Trigonal YScSe2 from first principles

The starting structure is a calculated one from the Alexandria database (agm003192988).

How was it computed?
The geometry is from PBEsol (our DFT code, 420 eV cutoff) under symmetry constraints. Values from the machine-learned potential PET-MAD-S 1.6 follow a separate relaxation.

Computing times, on virtual CPUs of a shared AMD EPYC server
Method | k-points | One run
PBEsol (our DFT code) | 11×11×11 | 36 s on 1 CPU
r2SCAN (our DFT code) | 11×11×11 | 61 s on 1 CPU
MS-B86bl (VASP) | 11×11×11 | not given
HSE06 (our DFT code) | 9×9×9 | 54 s on 6 CPUs
HISS (our DFT code) | 9×9×9 | 51 s on 6 CPUs
PET-MAD-S 1.6 | n/a | under 1 s on 1 CPU
One run is the wall time to compute the 4-atom cell from scratch, at fixed geometry with those k-points, plus any analysis of its bands, orbitals and charges, which differs between methods.

The plasma energy is the unscreened one, from the bands' slopes on the Fermi surface, which was sampled on a fine grid of its own, and not on the k-mesh. It is not the plasmon's energy, which is shifted by transitions between bands. Among metals that have been measured, Drude fits to optical data mostly come within 10% of such values for simple and noble metals. They are up to about 40% lower for transition metals and their compounds, and lower still for strongly correlated ones. The mean over directions is a root mean square. The resistivity is only the part that phonons cause in a perfect, ordered crystal, by the Boltzmann equation with harmonic phonons and no thermal expansion. In tests, half of 74 compounds measured 1.1 to 2 times r2SCAN's value, or 1.2 to 2.1 times PBEsol's, in part from their defects. A quarter measured more, carbides often several times as much, and a few about a third less than was computed. With a mean free path under about 3 nm a real metal's resistivity begins to saturate. That is left out, and may be why PBEsol puts titanium's and vanadium's about 25% high. The mean over directions is the inverse of the mean conductivity, and is near a polycrystal's value.

What does the calculation predict?
Method | Formation energy (eV/atom) | Volume per atom (Å³) | Resistivity from phonons at 300 K (mean over directions), in μΩ cm | Drude plasma energy (mean over directions), in eV
PBEsol | −1.762 | 21.31 | 37.8 | 5.82
PET-MAD-S 1.6 | −1.917 | 22.03 | n/a | n/a

It has no band gap in PBEsol, and the states at the Fermi level are mainly Sc d and Y d. It has none in HSE06 or HISS either.

What is known of its stability?
At 0 K, PBEsol finds no imaginary vibration in a supercell of 256 atoms, though r2SCAN in our DFT code finds an imaginary vibration in a supercell of 256 atoms, which may only come from too few k-points.

Where are the atoms?
The crystal is trigonal (R-3m). Its primitive cell in extended XYZ format, in Å:
4
Lattice="1.9591 3.3932 0 -1.9591 3.3932 0 0 -2.2621 6.4125" pbc="T T T"
Sc 0 2.262 3.206
Se 0 0 4.704
Se 0 4.524 1.709
Y 0 0 0